Relaxed structures: In3GaSe2S2

Superlattices of In3GaSe2S2 and In3GaTe2S2 were built with (0001) interfaces. Each has n planes of Se and then n of Te, and n was varied. Each stands free: its atoms and lattice relaxed, so the two kinds of layer share one in-plane lattice. The two pure crystals are given unstrained, in the same structure.

In3GaSe2S2 (P3m1), relaxed in r2SCAN+D3(BJ) (VASP):
{"group": "P3m1", "cell": {"a": 3.873, "c": 16.466}, "sites": [["Ga", "1a", 0, 0, 0.6683], ["In", "1a", 0, 0, 0.8272], ["In", "1c", "2/3", "1/3", 0.1694], ["In", "1c", "2/3", "1/3", 0.3385], ["S", "1a", 0, 0, 0.4096], ["S", "1c", "2/3", "1/3", 0.8981], ["Se", "1a", 0, 0, 0.0879], ["Se", "1c", "2/3", "1/3", 0.6011]]}

In3GaTeSeS2 (P3m1), 1 + 1 superlattice, relaxed in PBE+D3(BJ) (GPAW):
{"group": "P3m1", "cell": {"a": 3.962, "c": 16.398}, "sites": [["Ga", "1a", 0, 0, 0.6758], ["In", "1a", 0, 0, 0.8353], ["In", "1b", "1/3", "2/3", 0.165], ["In", "1b", "1/3", "2/3", 0.3349], ["S", "1a", 0, 0, 0.4047], ["S", "1b", "1/3", "2/3", 0.9046], ["Se", "1a", 0, 0, 0.0851], ["Te", "1b", "1/3", "2/3", 0.5946]]}

In3GaTeSeS2 (P3m1), 2 + 2 superlattice, relaxed in r2SCAN+D3(BJ) (VASP):
{"group": "P3m1", "cell": {"a": 3.956, "c": 33.3}, "sites": [["Ga", "1a", 0, 0, 0.3354], ["Ga", "1a", 0, 0, 0.8355], ["In", "1a", 0, 0, 0.4138], ["In", "1a", 0, 0, 0.9142], ["In", "1b", "1/3", "2/3", 0.0797], ["In", "1b", "1/3", "2/3", 0.1635], ["In", "1b", "1/3", "2/3", 0.5928], ["In", "1b", "1/3", "2/3", 0.6762], ["S", "1a", 0, 0, 0.1973], ["S", "1a", 0, 0, 0.71], ["S", "1b", "1/3", "2/3", 0.4474], ["S", "1b", "1/3", "2/3", 0.9478], ["Se", "1a", 0, 0, 0.0409], ["Se", "1b", "1/3", "2/3", 0.8035], ["Te", "1a", 0, 0, 0.5458], ["Te", "1b", "1/3", "2/3", 0.2961]]}

In3GaTeSeS2 (P3m1), 2 + 2 superlattice, relaxed in PBE+D3(BJ) (GPAW):
{"group": "P3m1", "cell": {"a": 3.956, "c": 32.843}, "sites": [["Ga", "1a", 0, 0, 0.3349], ["Ga", "1a", 0, 0, 0.8351], ["In", "1a", 0, 0, 0.4145], ["In", "1a", 0, 0, 0.915], ["In", "1b", "1/3", "2/3", 0.0798], ["In", "1b", "1/3", "2/3", 0.1646], ["In", "1b", "1/3", "2/3", 0.5916], ["In", "1b", "1/3", "2/3", 0.676], ["S", "1a", 0, 0, 0.1996], ["S", "1a", 0, 0, 0.7108], ["S", "1b", "1/3", "2/3", 0.4494], ["S", "1b", "1/3", "2/3", 0.9497], ["Se", "1a", 0, 0, 0.0398], ["Se", "1b", "1/3", "2/3", 0.8016], ["Te", "1a", 0, 0, 0.5434], ["Te", "1b", "1/3", "2/3", 0.2943]]}

In3GaTeSeS2 (P3m1), 3 + 3 superlattice, relaxed in r2SCAN+D3(BJ) (VASP):
{"group": "P3m1", "cell": {"a": 3.96, "c": 49.894}, "sites": [["Ga", "1a", 0, 0, 0.2217], ["Ga", "1a", 0, 0, 0.563], ["Ga", "1a", 0, 0, 0.8883], ["In", "1a", 0, 0, 0.274], ["In", "1a", 0, 0, 0.6153], ["In", "1a", 0, 0, 0.9409], ["In", "1b", "1/3", "2/3", 0.0512], ["In", "1b", "1/3", "2/3", 0.1071], ["In", "1b", "1/3", "2/3", 0.393], ["In", "1b", "1/3", "2/3", 0.4486], ["In", "1b", "1/3", "2/3", 0.7259], ["In", "1b", "1/3", "2/3", 0.7819], ["S", "1a", 0, 0, 0.1297], ["S", "1a", 0, 0, 0.4711], ["S", "1a", 0, 0, 0.8044], ["S", "1b", "1/3", "2/3", 0.2964], ["S", "1b", "1/3", "2/3", 0.6377], ["S", "1b", "1/3", "2/3", 0.9633], ["Se", "1a", 0, 0, 0.0253], ["Se", "1a", 0, 0, 0.7], ["Se", "1b", "1/3", "2/3", 0.867], ["Te", "1a", 0, 0, 0.3617], ["Te", "1b", "1/3", "2/3", 0.1955], ["Te", "1b", "1/3", "2/3", 0.5369]]}

In3GaTeSeS2 (P3m1), 3 + 3 superlattice, relaxed in PBE+D3(BJ) (GPAW):
{"group": "P3m1", "cell": {"a": 3.961, "c": 49.181}, "sites": [["Ga", "1a", 0, 0, 0.2215], ["Ga", "1a", 0, 0, 0.5622], ["Ga", "1a", 0, 0, 0.8881], ["In", "1a", 0, 0, 0.2747], ["In", "1a", 0, 0, 0.6154], ["In", "1a", 0, 0, 0.9415], ["In", "1b", "1/3", "2/3", 0.0514], ["In", "1b", "1/3", "2/3", 0.1081], ["In", "1b", "1/3", "2/3", 0.3924], ["In", "1b", "1/3", "2/3", 0.4488], ["In", "1b", "1/3", "2/3", 0.7253], ["In", "1b", "1/3", "2/3", 0.782], ["S", "1a", 0, 0, 0.1314], ["S", "1a", 0, 0, 0.472], ["S", "1a", 0, 0, 0.8052], ["S", "1b", "1/3", "2/3", 0.2979], ["S", "1b", "1/3", "2/3", 0.6385], ["S", "1b", "1/3", "2/3", 0.9646], ["Se", "1a", 0, 0, 0.0248], ["Se", "1a", 0, 0, 0.6986], ["Se", "1b", "1/3", "2/3", 0.8658], ["Te", "1a", 0, 0, 0.3604], ["Te", "1b", "1/3", "2/3", 0.1945], ["Te", "1b", "1/3", "2/3", 0.5351]]}

In3GaTe2S2 (P3m1), relaxed in PBE+D3(BJ) (GPAW):
{"group": "P3m1", "cell": {"a": 4.032, "c": 16.604}, "sites": [["Ga", "1a", 0, 0, 0.6726], ["In", "1a", 0, 0, 0.8304], ["In", "1c", "2/3", "1/3", 0.1743], ["In", "1c", "2/3", "1/3", 0.3415], ["S", "1a", 0, 0, 0.4082], ["S", "1c", "2/3", "1/3", 0.8966], ["Te", "1a", 0, 0, 0.0818], ["Te", "1c", "2/3", "1/3", 0.5946]]}
